Relaxed structures: HfTiSi4

In HfTiSi4, every Ti atom was replaced by V or Nb. Each began in the structure of HfTiSi4, and the atoms and the lattice relaxed within its symmetry.

HfVSi4 (Amm2), held on the lattice of HfTiSi4, relaxed in PBE (VASP):
{"group": "Amm2", "cell": {"a": 3.619, "b": 3.612, "c": 14.121}, "sites": [["Hf", "2a", 0, 0, 0.8919], ["Si", "2a", 0, 0, 0.24], ["Si", "2a", 0, 0, 0.5679], ["Si", "2b", 0.5, 0, 0.4546], ["Si", "2b", 0.5, 0, 0.7406], ["V", "2b", 0.5, 0, 0.1049]]}
